Relaxed structures: Ba2Au7Bi

In Ba2Au7Bi, one Bi atom in 4 was replaced by Cd, Sb or Pb. All runs used one cell of 40 atoms, in which the atoms and the lattice relaxed.

Ba2Au7Bi (P-4m2), relaxed in r2SCAN:
{"group": "P-4m2", "cell": {"a": 4.537, "c": 12.281}, "sites": [["Au", "1a", 0, 0, 0], ["Au", "1b", 0.5, 0.5, 0], ["Au", "1c", 0.5, 0.5, 0.5], ["Au", "2g", 0, 0.5, 0.6494], ["Au", "2g", 0, 0.5, 0.8664], ["Ba", "2g", 0, 0.5, 0.2334], ["Bi", "1d", 0, 0, 0.5]]}

Ba2Au7Bi (P-4m2), relaxed in PBEsol:
{"group": "P-4m2", "cell": {"a": 4.439, "c": 12.329}, "sites": [["Au", "1a", 0, 0, 0], ["Au", "1b", 0.5, 0.5, 0], ["Au", "1c", 0.5, 0.5, 0.5], ["Au", "2g", 0, 0.5, 0.6505], ["Au", "2g", 0, 0.5, 0.8653], ["Ba", "2g", 0, 0.5, 0.2334], ["Bi", "1d", 0, 0, 0.5]]}

Ba2Au7Bi (P-4m2), relaxed in r2SCAN+rVV10:
{"group": "P-4m2", "cell": {"a": 4.487, "c": 12.274}, "sites": [["Au", "1a", 0, 0, 0], ["Au", "1b", 0.5, 0.5, 0], ["Au", "1c", 0.5, 0.5, 0.5], ["Au", "2g", 0, 0.5, 0.6499], ["Au", "2g", 0, 0.5, 0.8659], ["Ba", "2g", 0, 0.5, 0.2341], ["Bi", "1d", 0, 0, 0.5]]}

Cd substituting for Bi in Ba2Au7Bi (P-4m2), 1 in 4, relaxed in r2SCAN:
{"group": "I-4m2", "cell": {"a": 9.11, "c": 24.24}, "sites": [["Au", "2c", 0, 0.5, 0.25], ["Au", "2d", 0, 0.5, 0.75], ["Au", "4e", 0, 0, 0.2503], ["Au", "8g", 0.2409, 0.2409, 0], ["Au", "8h", 0.2485, 0.2515, 0.75], ["Au", "8i", 0, 0.2411, 0.0736], ["Au", "8i", 0, 0.2491, 0.572], ["Au", "8i", 0, 0.25, 0.1836], ["Au", "8i", 0, 0.2504, 0.6823], ["Ba", "8i", 0, 0.2487, 0.3669], ["Ba", "8i", 0, 0.252, 0.8678], ["Bi", "2b", 0, 0, 0.5], ["Bi", "4f", 0, 0.5, 0.0013], ["Cd", "2a", 0, 0, 0]]}

Cd substituting for Bi in Ba2Au7Bi (P-4m2), 1 in 4, relaxed in PBEsol:
{"group": "I-4m2", "cell": {"a": 8.876, "c": 24.511}, "sites": [["Au", "2c", 0, 0.5, 0.25], ["Au", "2d", 0, 0.5, 0.75], ["Au", "4e", 0, 0, 0.2503], ["Au", "8g", 0.2423, 0.2423, 0], ["Au", "8h", 0.2489, 0.2511, 0.75], ["Au", "8i", 0, 0.2418, 0.0744], ["Au", "8i", 0, 0.2498, 0.1826], ["Au", "8i", 0, 0.2499, 0.5735], ["Au", "8i", 0, 0.2504, 0.6818], ["Ba", "8i", 0, 0.2493, 0.3663], ["Ba", "8i", 0, 0.2514, 0.8678], ["Bi", "2b", 0, 0, 0.5], ["Bi", "4f", 0, 0.5, 0.0013], ["Cd", "2a", 0, 0, 0]]}

Cd substituting for Bi in Ba2Au7Bi (P-4m2), 1 in 4, relaxed in r2SCAN+rVV10:
{"group": "I-4m2", "cell": {"a": 8.991, "c": 24.306}, "sites": [["Au", "2c", 0, 0.5, 0.25], ["Au", "2d", 0, 0.5, 0.75], ["Au", "4e", 0, 0, 0.2503], ["Au", "8g", 0.2412, 0.2412, 0], ["Au", "8h", 0.2485, 0.2515, 0.75], ["Au", "8i", 0, 0.2408, 0.074], ["Au", "8i", 0, 0.2495, 0.5726], ["Au", "8i", 0, 0.2501, 0.1832], ["Au", "8i", 0, 0.2503, 0.682], ["Ba", "8i", 0, 0.2491, 0.3672], ["Ba", "8i", 0, 0.252, 0.868], ["Bi", "2b", 0, 0, 0.5], ["Bi", "4f", 0, 0.5, 0.0014], ["Cd", "2a", 0, 0, 0]]}

Sb substituting for Bi in Ba2Au7Bi (P-4m2), 1 in 4, relaxed in r2SCAN:
{"group": "I-4m2", "cell": {"a": 9.101, "c": 24.326}, "sites": [["Au", "2c", 0, 0.5, 0.25], ["Au", "2d", 0, 0.5, 0.75], ["Au", "4e", 0, 0, 0.2476], ["Au", "8g", 0.2443, 0.2443, 0.5], ["Au", "8h", 0.245, 0.255, 0.25], ["Au", "8i", 0, 0.2343, 0.071], ["Au", "8i", 0, 0.2473, 0.6851], ["Au", "8i", 0, 0.2533, 0.1806], ["Au", "8i", 0, 0.2549, 0.5757], ["Ba", "8i", 0, 0.2499, 0.3681], ["Ba", "8i", 0, 0.2512, 0.8663], ["Bi", "2b", 0, 0, 0.5], ["Bi", "4f", 0, 0.5, 0.0008], ["Sb", "2a", 0, 0, 0]]}

Sb substituting for Bi in Ba2Au7Bi (P-4m2), 1 in 4, relaxed in PBEsol:
{"group": "I-4m2", "cell": {"a": 8.885, "c": 24.509}, "sites": [["Au", "2c", 0, 0.5, 0.25], ["Au", "2d", 0, 0.5, 0.75], ["Au", "4e", 0, 0, 0.2484], ["Au", "8g", 0.2482, 0.2482, 0.5], ["Au", "8h", 0.2471, 0.2529, 0.25], ["Au", "8i", 0, 0.2363, 0.0729], ["Au", "8i", 0, 0.2479, 0.6836], ["Au", "8i", 0, 0.2521, 0.1809], ["Au", "8i", 0, 0.2528, 0.5755], ["Ba", "8i", 0, 0.2505, 0.3681], ["Ba", "8i", 0, 0.2515, 0.8663], ["Bi", "2b", 0, 0, 0.5], ["Bi", "4f", 0, 0.5, 0.0011], ["Sb", "2a", 0, 0, 0]]}

Sb substituting for Bi in Ba2Au7Bi (P-4m2), 1 in 4, relaxed in r2SCAN+rVV10:
{"group": "I-4m2", "cell": {"a": 8.991, "c": 24.357}, "sites": [["Au", "2c", 0, 0.5, 0.25], ["Au", "2d", 0, 0.5, 0.75], ["Au", "4e", 0, 0, 0.2479], ["Au", "8g", 0.2461, 0.2461, 0.5], ["Au", "8h", 0.246, 0.254, 0.25], ["Au", "8i", 0, 0.2351, 0.0719], ["Au", "8i", 0, 0.2474, 0.6844], ["Au", "8i", 0, 0.2529, 0.1807], ["Au", "8i", 0, 0.2541, 0.5756], ["Ba", "8i", 0, 0.2503, 0.3685], ["Ba", "8i", 0, 0.2513, 0.8665], ["Bi", "2b", 0, 0, 0.5], ["Bi", "4f", 0, 0.5, 0.001], ["Sb", "2a", 0, 0, 0]]}

Pb substituting for Bi in Ba2Au7Bi (P-4m2), 1 in 4, relaxed in r2SCAN:
{"group": "I-4m2", "cell": {"a": 9.102, "c": 24.421}, "sites": [["Au", "2c", 0, 0.5, 0.25], ["Au", "2d", 0, 0.5, 0.75], ["Au", "4e", 0, 0, 0.2498], ["Au", "8g", 0.2496, 0.2496, 0], ["Au", "8h", 0.2497, 0.2503, 0.25], ["Au", "8i", 0, 0.2471, 0.0737], ["Au", "8i", 0, 0.2497, 0.5743], ["Au", "8i", 0, 0.2499, 0.6835], ["Au", "8i", 0, 0.2507, 0.1831], ["Ba", "8i", 0, 0.2493, 0.3672], ["Ba", "8i", 0, 0.2508, 0.8667], ["Bi", "2b", 0, 0, 0.5], ["Bi", "4f", 0, 0.5, 0.5], ["Pb", "2a", 0, 0, 0]]}

Pb substituting for Bi in Ba2Au7Bi (P-4m2), 1 in 4, relaxed in PBEsol:
{"group": "I-4m2", "cell": {"a": 8.888, "c": 24.596}, "sites": [["Au", "2c", 0, 0.5, 0.25], ["Au", "2d", 0, 0.5, 0.75], ["Au", "4e", 0, 0, 0.2498], ["Au", "8g", 0.2497, 0.2497, 0.5], ["Au", "8h", 0.2495, 0.2505, 0.25], ["Au", "8i", 0, 0.2477, 0.0745], ["Au", "8i", 0, 0.2499, 0.6829], ["Au", "8i", 0, 0.25, 0.5753], ["Au", "8i", 0, 0.2506, 0.1824], ["Ba", "8i", 0, 0.2495, 0.367], ["Ba", "8i", 0, 0.2504, 0.8668], ["Bi", "2b", 0, 0, 0.5], ["Bi", "4f", 0, 0.5, 0.5], ["Pb", "2a", 0, 0, 0]]}

Pb substituting for Bi in Ba2Au7Bi (P-4m2), 1 in 4, relaxed in r2SCAN+rVV10:
{"group": "I-4m2", "cell": {"a": 8.988, "c": 24.467}, "sites": [["Au", "2c", 0, 0.5, 0.25], ["Au", "2d", 0, 0.5, 0.75], ["Au", "4e", 0, 0, 0.2497], ["Au", "8g", 0.2498, 0.2498, 0], ["Au", "8h", 0.2496, 0.2504, 0.25], ["Au", "8i", 0, 0.2467, 0.0741], ["Au", "8i", 0, 0.2498, 0.6831], ["Au", "8i", 0, 0.25, 0.5748], ["Au", "8i", 0, 0.2508, 0.1827], ["Ba", "8i", 0, 0.2495, 0.3676], ["Ba", "8i", 0, 0.2506, 0.867], ["Bi", "2b", 0, 0, 0.5], ["Bi", "4f", 0, 0.5, 0], ["Pb", "2a", 0, 0, 0]]}
